Relaxed structures: Cu2CdSiS3Se

In Cu2CdSiS3Se, one S atom in 12 (site 1 of 2) was replaced by Cl, As or Te. All runs used one cell of 32 atoms, in which the atoms and the lattice relaxed.

Cu2CdSiS3Se (Cm), relaxed in PBEsol (our DFT code):
{"group": "Cm", "cell": {"a": 7.749, "b": 7.73, "c": 6.434, "beta": 126.34}, "sites": [["Cd", "2a", 0.0079, 0.5, 0.5215], ["Cu", "4b", 0.4983, 0.2645, 0.9995], ["S", "2a", 0.1046, 0, 0.2572], ["S", "4b", 0.1407, 0.2198, 0.7766], ["Se", "2a", 0.1509, 0.5, 0.2426], ["Si", "2a", 0.0173, 0, 0.5191]]}

Cu2CdSiS3Se (Cm), relaxed in SOGGA11 (VASP):
{"group": "Cm", "cell": {"a": 7.966, "b": 7.92, "c": 6.414, "beta": 127.83}, "sites": [["Cd", "2a", 0.0301, 0.5, 0.5253], ["Cu", "4b", 0.4865, 0.2686, 0.0002], ["S", "2a", 0.1191, 0, 0.2754], ["S", "4b", 0.1301, 0.2141, 0.7747], ["Se", "2a", 0.1565, 0.5, 0.225], ["Si", "2a", 0.0196, 0, 0.5172]]}

Cu2CdSiS3Se (Cm), relaxed in r2SCAN+D3(BJ)-ATM+SOC (our DFT code):
{"group": "Cm", "cell": {"a": 7.792, "b": 7.774, "c": 6.443, "beta": 126.52}, "sites": [["Cd", "2a", 0.0083, 0.5, 0.5216], ["Cu", "4b", 0.4983, 0.2644, 0.9996], ["S", "2a", 0.1045, 0, 0.2601], ["S", "4b", 0.1392, 0.218, 0.7737], ["Se", "2a", 0.1537, 0.5, 0.2453], ["Si", "2a", 0.0173, 0, 0.519]]}

Cu2CdSiS3Se (Cm), relaxed in r2SCAN50+SOC (our DFT code):
{"group": "Cm", "cell": {"a": 7.823, "b": 7.782, "c": 6.531, "beta": 126.17}, "sites": [["Cd", "2a", 0.0076, 0.5, 0.5184], ["Cu", "4b", 0.4994, 0.263, 0.0017], ["S", "2a", 0.1081, 0, 0.2707], ["S", "4b", 0.1337, 0.217, 0.7636], ["Se", "2a", 0.1599, 0.5, 0.2538], ["Si", "2a", 0.0169, 0, 0.5189]]}

Cl substituting for S (site 1 of 2) in Cu2CdSiS3Se (Cm), 1 in 12, relaxed in r2SCAN (our DFT code):
32
Lattice="7.8369 0 -0.006 -3.86 8.0749 5.158 -3.86 -8.0749 5.158" pbc="T T T"
S 5.924 -1.743 1.129
S 5.924 1.743 1.129
Cd 1.584 0 2.094
Si 5.895 0 2.351
Cl 4.127 0 3.537
Se 3.819 -4.093 3.877
S 0.278 -4.022 3.853
Se -0.307 0 3.946
S 0.278 4.022 3.853
Se 3.819 4.093 3.877
Cu 0.12 -5.933 5.107
Cu 0.012 -2.141 5.114
Cu 0.012 2.141 5.114
Cu 0.12 5.933 5.107
Cu -3.752 -6.191 5.154
Cu -3.752 6.191 5.154
Cu -3.978 -2.442 5.579
Cu -3.978 2.442 5.579
S -1.822 -5.74 6.347
S 1.927 -1.703 6.325
S 1.927 1.703 6.325
S -1.822 5.74 6.347
S -1.902 -2.3 6.4
S -1.902 2.3 6.4
Cd 2.15 -4.035 7.495
Cd 2.15 4.035 7.495
Cd -1.868 0 7.589
Si 1.979 0 7.649
Si -1.89 -4.042 7.68
Si -1.89 4.042 7.68
S 0.298 0 8.99
Se -4.064 0 9.079

Cl substituting for S (site 1 of 2) in Cu2CdSiS3Se (Cm), 1 in 12, relaxed in PBEsol (our DFT code):
32
Lattice="7.801 0 -0.0143 -3.8478 7.9466 5.1486 -3.8478 -7.9466 5.1486" pbc="T T T"
Cd 1.603 0 2.138
Si 5.874 0 2.339
Cl 4.106 0 3.544
S 0.258 -3.961 3.846
S 0.258 3.961 3.846
Se 3.797 -4.031 3.871
Se -0.284 0 3.945
Se 3.797 4.031 3.871
Cu 0.119 -5.841 5.096
Cu 0.002 -2.108 5.102
Cu 0.002 2.108 5.102
Cu 0.119 5.841 5.096
Cu -3.746 -6.094 5.161
Cu -3.746 6.094 5.161
Cu -3.961 -2.373 5.548
Cu -3.961 2.373 5.548
S 2.051 -6.201 6.246
S 2.051 6.201 6.246
S -1.816 -5.673 6.298
S 1.904 -1.704 6.288
S 1.904 1.704 6.288
S -1.816 5.673 6.298
S -1.902 -2.235 6.354
S -1.902 2.235 6.354
Cd 2.126 -3.969 7.514
Cd 2.126 3.969 7.514
Si -1.898 -3.977 7.648
Cd -1.864 0 7.596
Si 1.956 0 7.633
Si -1.898 3.977 7.648
S 0.276 0 8.984
Se -4.043 0 9.07

Cl substituting for S (site 1 of 2) in Cu2CdSiS3Se (Cm), 1 in 12, relaxed in SOGGA11 (VASP):
32
Lattice="8.0298 0 -0.0478 -3.9826 8.2253 5.1465 -3.9826 -8.2253 5.1465" pbc="T T T"
Cd 1.47 0 1.626
Si 6.129 0 2.21
Cl 4.366 0 3.283
S 0.222 -4.001 3.73
S 0.222 4.001 3.73
Se -0.204 0 3.806
Se 3.808 -4.101 3.898
Se 3.808 4.101 3.898
Cu 0.185 -5.941 4.982
Cu 0.185 5.941 4.982
Cu -3.799 -6.22 5.067
Cu -3.799 6.22 5.067
Cu 0.018 -2.134 5.15
Cu 0.018 2.134 5.15
Cu -4.092 -2.635 5.868
Cu -4.092 2.635 5.868
S 2.173 -6.466 6.13
S 2.173 6.466 6.13
S -1.82 -5.735 6.242
S -1.82 5.735 6.242
S 1.955 -1.696 6.363
S 1.955 1.696 6.363
S -1.921 -2.282 6.487
S -1.921 2.282 6.487
Cd 1.951 -4.139 7.362
Cd 1.951 4.139 7.362
Si -2.003 -4.101 7.637
Si -2.003 4.101 7.637
Si 1.94 0 7.692
Cd -2.135 0 7.82
S 0.222 0 8.958
Se -4.385 0 9.289

Cl substituting for S (site 1 of 2) in Cu2CdSiS3Se (Cm), 1 in 12, relaxed in r2SCAN+D3(BJ)-ATM+SOC (our DFT code):
32
Lattice="7.8061 0 -0.0018 -3.8421 8.0498 5.1184 -3.8421 -8.0498 5.1184" pbc="T T T"
S 5.897 -1.74 1.129
S 5.897 1.74 1.129
Cd 1.585 0 2.094
Si 5.865 0 2.348
Cl 4.102 0 3.543
Se 3.811 -4.086 3.848
S 0.276 -4.013 3.828
S 0.276 4.013 3.828
Se 3.811 4.086 3.848
Se -0.307 0 3.93
Cu -3.737 -6.172 5.12
Cu 0.122 -5.918 5.07
Cu 0.016 -2.136 5.073
Cu 0.016 2.136 5.073
Cu 0.122 5.918 5.07
Cu -3.737 6.172 5.12
Cu -3.954 -2.42 5.517
Cu -3.954 2.42 5.517
S -1.812 -5.725 6.302
S -1.89 -2.287 6.347
S 1.925 -1.695 6.271
S 1.925 1.695 6.271
S -1.89 2.287 6.347
S -1.812 5.725 6.302
Cd 2.151 -4.015 7.432
Cd 2.151 4.015 7.432
Cd -1.856 0 7.529
Si -1.878 -4.025 7.622
Si 1.974 0 7.594
Si -1.878 4.025 7.622
S 0.297 0 8.929
Se -4.043 0 9.015

As substituting for S (site 1 of 2) in Cu2CdSiS3Se (Cm), 1 in 12, relaxed in r2SCAN (our DFT code):
32
Lattice="7.8685 0 -0.0173 -3.8828 7.7933 5.2461 -3.8828 -7.7933 5.2461" pbc="T T T"
S 5.921 -1.704 1.132
S 5.921 1.704 1.132
Cd 2.046 0 2.471
Si 5.856 0 2.492
S 0.268 -3.876 3.862
Se 3.742 -3.866 3.933
Se -0.173 0 3.883
S 0.268 3.876 3.862
Se 3.742 3.866 3.933
As 4.11 0 3.969
Cu 3.997 -5.94 5.195
Cu 0.083 -5.716 5.23
Cu 0.042 -2.017 5.217
Cu 0.042 2.017 5.217
Cu 0.083 5.716 5.23
Cu 3.997 5.94 5.195
Cu -3.912 -1.899 5.348
Cu -3.912 1.899 5.348
S -1.916 -5.573 6.374
S -1.916 5.573 6.374
S -1.907 -2.205 6.451
S 1.959 -1.718 6.473
S 1.959 1.718 6.473
S -1.907 2.205 6.451
Si -1.946 -3.924 7.748
Si -1.946 3.924 7.748
Cd 2.084 -3.947 7.756
Cd -1.888 0 7.754
Si 1.974 0 7.772
Cd 2.084 3.947 7.756
S 0.289 0 9.108
Se -4.095 0 9.196

As substituting for S (site 1 of 2) in Cu2CdSiS3Se (Cm), 1 in 12, relaxed in PBEsol (our DFT code):
32
Lattice="7.7916 0 -0.0222 -3.8482 7.72 5.2271 -3.8482 -7.72 5.2271" pbc="T T T"
Cd 2.007 0 2.455
Si 5.783 0 2.477
S 0.25 -3.838 3.861
Se 3.723 -3.834 3.933
Se -0.173 0 3.888
S 0.25 3.838 3.861
Se 3.723 3.834 3.933
As 4.047 0 3.969
Cu 3.963 -5.892 5.175
Cu 0.084 -5.661 5.204
Cu 0.033 -2.003 5.196
Cu 0.033 2.003 5.196
Cu 0.084 5.661 5.204
Cu 3.963 5.892 5.175
Cu -3.885 -1.893 5.347
Cu -3.885 1.893 5.347
S 2.02 -6.019 6.331
S -1.891 -5.539 6.333
S -1.891 5.539 6.333
S 2.02 6.019 6.331
S -1.895 -2.172 6.405
S 1.93 -1.719 6.427
S 1.93 1.719 6.427
S -1.895 2.172 6.405
Si -1.928 -3.888 7.72
Cd 2.06 -3.913 7.718
Cd -1.872 0 7.716
Si 1.952 0 7.737
Si -1.928 3.888 7.72
Cd 2.06 3.913 7.718
S 0.268 0 9.082
Se -4.042 0 9.176

As substituting for S (site 1 of 2) in Cu2CdSiS3Se (Cm), 1 in 12, relaxed in SOGGA11 (VASP):
32
Lattice="8.0502 0 -0.0151 -3.9714 7.9112 5.0915 -3.9714 -7.9112 5.0915" pbc="T T T"
S 6.074 -1.693 1.085
S 6.074 1.693 1.085
Cd 2.123 0 2.359
Si 6.003 0 2.438
S 0.289 -3.962 3.732
S 0.289 3.962 3.732
Se 3.783 -3.908 3.845
Se -0.167 0 3.763
Se 3.783 3.908 3.845
As 4.239 0 3.891
Cu 4.105 -6.012 5.035
Cu 0.066 -2.057 5.032
Cu 0.066 2.057 5.032
Cu 4.105 6.012 5.035
Cu 0.104 -5.824 5.104
Cu 0.104 5.824 5.104
Cu -4.003 -1.942 5.272
Cu -4.003 1.942 5.272
S -1.953 -5.629 6.158
S -1.92 -2.267 6.229
S -1.92 2.267 6.229
S -1.953 5.629 6.158
S 1.989 -1.728 6.289
S 1.989 1.728 6.289
Si -1.991 -3.98 7.514
Cd 2.107 -4.025 7.534
Cd -1.979 0 7.49
Si -1.991 3.98 7.514
Cd 2.107 4.025 7.534
Si 1.999 0 7.555
S 0.28 0 8.822
Se -4.236 0 8.954

As substituting for S (site 1 of 2) in Cu2CdSiS3Se (Cm), 1 in 12, relaxed in r2SCAN+D3(BJ)-ATM+SOC (our DFT code):
32
Lattice="7.84 0 -0.0167 -3.8684 7.7601 5.2202 -3.8684 -7.7601 5.2202" pbc="T T T"
Cd 2.041 0 2.456
Si 5.833 0 2.481
S 0.265 -3.858 3.845
S 0.265 3.858 3.845
Se 3.732 -3.849 3.915
Se -0.169 0 3.864
Se 3.732 3.849 3.915
As 4.093 0 3.956
Cu 3.985 -5.914 5.17
Cu 0.084 -5.692 5.203
Cu 0.041 -2.009 5.191
Cu 0.041 2.009 5.191
Cu 0.084 5.692 5.203
Cu 3.985 5.914 5.17
Cu -3.899 -1.894 5.33
Cu -3.899 1.894 5.33
S 2.031 -6.063 6.343
S -1.908 -5.552 6.34
S -1.908 5.552 6.34
S 2.031 6.063 6.343
S -1.899 -2.194 6.417
S 1.95 -1.714 6.439
S 1.95 1.714 6.439
S -1.899 2.194 6.417
Si -1.937 -3.908 7.711
Cd 2.078 -3.931 7.716
Cd -1.882 0 7.715
Si 1.966 0 7.735
Si -1.937 3.908 7.711
Cd 2.078 3.931 7.716
S 0.284 0 9.066
Se -4.079 0 9.153

As substituting for S (site 1 of 2) in Cu2CdSiS3Se (Cm), 1 in 12, relaxed in HSE06 (our DFT code):
32
Lattice="7.9125 0 -0.0123 -3.901 7.775 5.318 -3.901 -7.775 5.318" pbc="T T T"
S 5.954 -1.701 1.169
S 5.954 1.701 1.169
Cd 2.066 0 2.515
Si 5.913 0 2.517
S 0.28 -3.869 3.885
Se -0.17 0 3.898
S 0.28 3.869 3.885
Se 3.759 -3.816 3.954
As 4.146 0 3.995
Se 3.759 3.816 3.954
Cu 4.02 -5.895 5.257
Cu 0.081 -5.708 5.307
Cu 0.043 -2.007 5.281
Cu 0.043 2.007 5.281
Cu 0.081 5.708 5.307
Cu 4.02 5.895 5.257
Cu -3.927 -1.885 5.452
Cu -3.927 1.885 5.452
S -1.934 -5.559 6.482
S -1.934 5.559 6.482
S -1.906 -2.194 6.577
S 1.972 -1.707 6.588
S 1.972 1.707 6.588
S -1.906 2.194 6.577
Si -1.952 -3.922 7.854
Cd 2.108 -3.935 7.872
Cd -1.898 0 7.9
Si 1.983 0 7.892
Si -1.952 3.922 7.854
Cd 2.108 3.935 7.872
S 0.298 0 9.221
Se -4.13 0 9.304

Te substituting for S (site 1 of 2) in Cu2CdSiS3Se (Cm), 1 in 12, relaxed in r2SCAN (our DFT code):
32
Lattice="7.8881 0 -0.0332 -3.9031 7.8625 5.2685 -3.9031 -7.8625 5.2685" pbc="T T T"
Cd 1.866 0 2.289
Si 5.951 0 2.398
Se 3.75 -3.958 3.934
S 0.273 -3.898 3.871
Se -0.19 0 3.909
S 0.273 3.898 3.871
Se 3.75 3.958 3.934
Te 4.046 0 3.969
Cu -3.854 -6.024 5.24
Cu 0.098 -5.762 5.216
Cu 0.014 -2.053 5.243
Cu 0.014 2.053 5.243
Cu 0.098 5.762 5.216
Cu -3.854 6.024 5.24
Cu -3.973 -2.075 5.475
Cu -3.973 2.075 5.475
S 2.063 -6.137 6.37
S -1.901 -5.586 6.379
S -1.901 5.586 6.379
S 2.063 6.137 6.37
S -1.937 -2.225 6.493
S 1.926 -1.739 6.513
S 1.926 1.739 6.513
S -1.937 2.225 6.493
Cd 2.071 -3.987 7.786
Si -1.947 -3.948 7.785
Cd -1.898 0 7.792
Si 1.962 0 7.793
Si -1.947 3.948 7.785
Cd 2.071 3.987 7.786
S 0.284 0 9.137
Se -4.115 0 9.231

Te substituting for S (site 1 of 2) in Cu2CdSiS3Se (Cm), 1 in 12, relaxed in PBEsol (our DFT code):
32
Lattice="7.8142 0 -0.0328 -3.8664 7.7871 5.244 -3.8664 -7.7871 5.244" pbc="T T T"
Cd 1.838 0 2.282
Si 5.888 0 2.389
S 0.258 -3.861 3.871
Se 3.734 -3.925 3.933
Se -0.184 0 3.911
S 0.258 3.861 3.871
Se 3.734 3.925 3.933
Te 3.991 0 3.967
Cu -3.813 -5.973 5.221
Cu 0.1 -5.709 5.191
Cu 0.009 -2.035 5.216
Cu 0.009 2.035 5.216
Cu 0.1 5.709 5.191
Cu -3.813 5.973 5.221
Cu -3.938 -2.063 5.457
Cu -3.938 2.063 5.457
S 2.045 -6.063 6.323
S -1.876 -5.55 6.33
S -1.876 5.55 6.33
S 2.045 6.063 6.323
S -1.919 -2.191 6.447
S -1.919 2.191 6.447
S 1.901 -1.739 6.463
S 1.901 1.739 6.463
Cd 2.058 -3.951 7.747
Cd -1.879 0 7.75
Cd 2.058 3.951 7.747
Si -1.925 -3.913 7.751
Si 1.945 0 7.754
Si -1.925 3.913 7.751
S 0.266 0 9.104
Se -4.062 0 9.203

Te substituting for S (site 1 of 2) in Cu2CdSiS3Se (Cm), 1 in 12, relaxed in SOGGA11 (VASP):
32
Lattice="8.037 0 -0.0515 -3.9895 7.9696 5.1365 -3.9895 -7.9696 5.1365" pbc="T T T"
Cd 1.794 0 2.102
Si 6.053 0 2.34
S 0.257 -3.961 3.712
S 0.257 3.961 3.712
Te 4.062 0 3.803
Se 3.741 -4.016 3.886
Se -0.223 0 3.854
Se 3.741 4.016 3.886
Cu -3.851 -6.117 5.113
Cu 0.175 -5.827 5.081
Cu 0.055 -2.105 5.084
Cu 0.055 2.105 5.084
Cu 0.175 5.827 5.081
Cu -3.851 6.117 5.113
Cu -4.034 -2.07 5.373
Cu -4.034 2.07 5.373
S 2.157 -6.255 6.184
S -1.876 -5.606 6.179
S -1.876 5.606 6.179
S 2.157 6.255 6.184
S -1.939 -2.252 6.306
S -1.939 2.252 6.306
S 1.967 -1.745 6.353
S 1.967 1.745 6.353
Cd 1.996 -4.066 7.58
Si -2.014 -3.98 7.57
Cd -2.124 0 7.597
Si 1.937 0 7.604
Si -2.014 3.98 7.57
Cd 1.996 4.066 7.58
S 0.199 0 8.839
Se -4.329 0 9.114

Te substituting for S (site 1 of 2) in Cu2CdSiS3Se (Cm), 1 in 12, relaxed in r2SCAN+D3(BJ)-ATM+SOC (our DFT code):
32
Lattice="7.8577 0 -0.0341 -3.8888 7.8309 5.2416 -3.8888 -7.8309 5.2416" pbc="T T T"
Cd 1.851 0 2.266
Si 5.925 0 2.387
S 0.271 -3.881 3.853
Se 3.739 -3.941 3.916
Se -0.189 0 3.892
Te 4.02 0 3.948
S 0.271 3.881 3.853
Se 3.739 3.941 3.916
Cu -3.838 -5.999 5.215
Cu 0.1 -5.738 5.187
Cu 0.011 -2.043 5.215
Cu 0.011 2.043 5.215
Cu 0.1 5.738 5.187
Cu -3.838 5.999 5.215
Cu -3.961 -2.068 5.451
Cu -3.961 2.068 5.451
S 2.055 -6.11 6.334
S -1.891 -5.563 6.34
S -1.891 5.563 6.34
S 2.055 6.11 6.334
S -1.93 -2.212 6.458
S 1.914 -1.735 6.478
S 1.914 1.735 6.478
S -1.93 2.212 6.458
Cd 2.064 -3.972 7.745
Si -1.939 -3.932 7.745
Si -1.939 3.932 7.745
Cd 2.064 3.972 7.745
Cd -1.892 0 7.751
Si 1.953 0 7.754
S 0.278 0 9.092
Se -4.099 0 9.188

Te substituting for S (site 1 of 2) in Cu2CdSiS3Se (Cm), 1 in 12, relaxed in HSE06 (our DFT code):
32
Lattice="7.9247 0 -0.0317 -3.92 7.8717 5.3299 -3.92 -7.8717 5.3299" pbc="T T T"
S 5.989 -1.725 1.142
S 5.989 1.725 1.142
Cd 1.905 0 2.362
Si 5.988 0 2.428
S 0.278 -3.907 3.885
Se -0.19 0 3.924
S 0.278 3.907 3.885
Se 3.759 -3.951 3.955
Te 4.098 0 4.01
Se 3.759 3.951 3.955
Cu -3.884 -6.012 5.285
Cu 0.084 -5.779 5.277
Cu 0.021 -2.051 5.296
Cu 0.021 2.051 5.296
Cu 0.084 5.779 5.277
Cu -3.884 6.012 5.285
Cu -3.981 -2.075 5.533
Cu -3.981 2.075 5.533
S -1.921 -5.598 6.486
S -1.921 5.598 6.486
S -1.939 -2.231 6.593
S 1.944 -1.733 6.609
S 1.944 1.733 6.609
S -1.939 2.231 6.593
Si -1.956 -3.954 7.875
Cd 2.078 -3.986 7.886
Cd -1.907 0 7.895
Si 1.972 0 7.886
Si -1.956 3.954 7.875
Cd 2.078 3.986 7.886
S 0.293 0 9.219
Se -4.142 0 9.314

Te substituting for S (site 1 of 2) in Cu2CdSiS3Se (Cm), 1 in 12, relaxed in r2SCAN50+SOC (our DFT code):
32
Lattice="7.8989 0 -0.0319 -3.9073 7.8284 5.3315 -3.9073 -7.8284 5.3315" pbc="T T T"
S 5.968 -1.712 1.17
S 5.968 1.712 1.17
Cd 1.91 0 2.369
Si 5.974 0 2.433
S 0.281 -3.886 3.859
Se 3.737 -3.923 3.932
Se -0.186 0 3.898
S 0.281 3.886 3.859
Se 3.737 3.923 3.932
Te 4.095 0 3.993
Cu 4.021 -5.965 5.247
Cu 4.021 5.965 5.247
Cu 0.08 -5.754 5.276
Cu 0.026 -2.032 5.292
Cu 0.026 2.032 5.292
Cu 0.08 5.754 5.276
Cu -3.966 -2.065 5.529
Cu -3.966 2.065 5.529
S -1.918 -5.564 6.512
S -1.918 5.564 6.512
S -1.928 -2.219 6.617
S 1.941 -1.719 6.635
S 1.941 1.719 6.635
S -1.928 2.219 6.617
Cd 2.065 -3.961 7.895
Si -1.951 -3.93 7.876
Cd -1.902 0 7.904
Si 1.964 0 7.892
Si -1.951 3.93 7.876
Cd 2.065 3.961 7.895
S 0.294 0 9.202
Se -4.136 0 9.295
